Cubic La2MnAlSe6 from first principles

La2MnAlSe6 was modelled from La2FeAlO6 (Fm-3m; itself made from LaAlO3 by substitution) by replacing O by Se, then replacing Fe by Mn.

How was it computed?
We optimised the atoms and lattice with plane-wave r2SCAN in VASP, keeping the symmetry. For comparison we relaxed it with PBEsol (Quantum ESPRESSO) and the machine-learned potential PET-OMat-S.

Computing times, on virtual CPUs of a shared Intel Xeon server
Method | k-points | One run
r2SCAN (VASP) | 6×6×6 | not given
r2SCAN (GPAW) | 6×6×6 | 10 min on 8 CPUs
PBEsol (Quantum ESPRESSO) | 6×6×6 | not given
revTPSS (VASP) | 6×6×6 | not given
HSE06 (VASP) | 3×3×3 | not given
PET-OMat-S | n/a | under 1 s on 1 CPU
One run is the wall time to compute the 10-atom cell from scratch, at fixed geometry with those k-points, plus any analysis of its bands, orbitals and charges, which differs between methods.

A machine-learned potential finds that this structure, once disturbed, distorts and gains at least 210 meV per atom. r2SCAN tends to overstate a metal's moments. The formation energy's elemental references include antiferromagnetic fcc Mn. The density of states is a broadened average over interpolated bands, and can be 20% or more from the value at the Fermi level itself. The spins were started parallel, and another order may lie lower.

Where are the atoms?
The crystal is cubic (Fm-3m). Its primitive cell in extended XYZ format, in Å:
10
Lattice="0 4.9231 4.9231 4.9231 0 4.9231 4.9231 4.9231 0" pbc="T T T"
Se 4.923 2.471 4.923
Se 4.923 4.923 2.471
Se 2.471 4.923 4.923
Se 4.923 7.375 4.923
Se 4.923 4.923 7.375
Se 7.375 4.923 4.923
Al 4.923 4.923 4.923
Mn 0 0 0
La 2.462 2.462 2.462
La 7.385 7.385 7.385

What is known of its stability?
At 0 K, PET-OMat-S finds it unstable, with imaginary vibration at the zone centre (down to 103i cm⁻¹).

What does the calculation predict?
Formation energy (eV/atom): r2SCAN gives −1.310, PBEsol gives −1.052, PET-OMat-S gives −1.060
Spin moment per atom (μB): r2SCAN gives 0.40, PBEsol gives 0.40
Volume per atom (Å³): r2SCAN gives 23.86, PBEsol gives 22.90, PET-OMat-S gives 23.88
Density of states at E_F (states/eV per atom): r2SCAN gives 0.22, PBEsol gives 0.25

It has no band gap in r2SCAN, and the states at the Fermi level are mainly Se p and Mn d.